Relaxed structures: CeAg3Sb2

In CeAg3Sb2, every Sb atom was replaced by As or Bi. Each began in the structure of CeAg3Sb2, and the atoms and the lattice relaxed within its symmetry.

CeAg3Sb2 (P-3m1), spin-polarized, relaxed in r2SCAN (GPAW):
{"group": "P-3m1", "cell": {"a": 4.663, "c": 7.441}, "sites": [["Ag", "1b", 0, 0, 0.5], ["Ag", "2d", "1/3", "2/3", 0.351], ["Ce", "1a", 0, 0, 0], ["Sb", "2d", "1/3", "2/3", 0.765]]}

CeAg3Sb2 (P-3m1), spin-polarized, relaxed in rMS-RPBEl (VASP):
{"group": "P-3m1", "cell": {"a": 4.642, "c": 7.361}, "sites": [["Ag", "1b", 0, 0, 0.5], ["Ag", "2d", "1/3", "2/3", 0.3423], ["Ce", "1a", 0, 0, 0], ["Sb", "2d", "1/3", "2/3", 0.7608]]}

CeAg3As2 (P-3m1), spin-polarized, relaxed in r2SCAN (GPAW):
{"group": "P-3m1", "cell": {"a": 4.444, "c": 7.226}, "sites": [["Ag", "1b", 0, 0, 0.5], ["Ag", "2d", "1/3", "2/3", 0.3347], ["As", "2d", "1/3", "2/3", 0.7751], ["Ce", "1a", 0, 0, 0]]}

CeAg3As2 (P-3m1), spin-polarized, relaxed in rMS-RPBEl (VASP):
{"group": "P-3m1", "cell": {"a": 4.454, "c": 7.11}, "sites": [["Ag", "1b", 0, 0, 0.5], ["Ag", "2d", "1/3", "2/3", 0.3328], ["As", "2d", "1/3", "2/3", 0.7681], ["Ce", "1a", 0, 0, 0]]}

CeAg3Bi2 (P-3m1), spin-polarized, unstable to distortion according to a learned potential, relaxed in r2SCAN (GPAW):
{"group": "P-3m1", "cell": {"a": 4.769, "c": 7.563}, "sites": [["Ag", "1b", 0, 0, 0.5], ["Ag", "2d", "1/3", "2/3", 0.3646], ["Bi", "2d", "1/3", "2/3", 0.7704], ["Ce", "1a", 0, 0, 0]]}

CeAg3Bi2 (P-3m1), spin-polarized, unstable to distortion according to a learned potential, relaxed in rMS-RPBEl (VASP):
{"group": "P-3m1", "cell": {"a": 4.761, "c": 7.467}, "sites": [["Ag", "1b", 0, 0, 0.5], ["Ag", "2d", "1/3", "2/3", 0.3556], ["Bi", "2d", "1/3", "2/3", 0.7671], ["Ce", "1a", 0, 0, 0]]}

CeAg3As2 (P-3m1), held on the lattice of CeAg3Sb2, spin-polarized, relaxed in PBEsol (VASP):
{"group": "P-3m1", "cell": {"a": 4.602, "c": 7.224}, "sites": [["Ag", "1b", 0, 0, 0.5], ["Ag", "2d", "1/3", "2/3", 0.3394], ["As", "2d", "1/3", "2/3", 0.7712], ["Ce", "1a", 0, 0, 0]]}

CeAg3As2 (P-3m1), held on the lattice of CeAg3Sb2, spin-polarized, relaxed in r2SCAN (GPAW):
{"group": "P-3m1", "cell": {"a": 4.663, "c": 7.441}, "sites": [["Ag", "1b", 0, 0, 0.5], ["Ag", "2d", "1/3", "2/3", 0.3434], ["As", "2d", "1/3", "2/3", 0.7729], ["Ce", "1a", 0, 0, 0]]}

CeAg3As2 (P-3m1), held on the lattice of CeAg3Sb2, spin-polarized, relaxed in rMS-RPBEl (VASP):
{"group": "P-3m1", "cell": {"a": 4.641, "c": 7.369}, "sites": [["Ag", "1b", 0, 0, 0.5], ["Ag", "2d", "1/3", "2/3", 0.3396], ["As", "2d", "1/3", "2/3", 0.7664], ["Ce", "1a", 0, 0, 0]]}
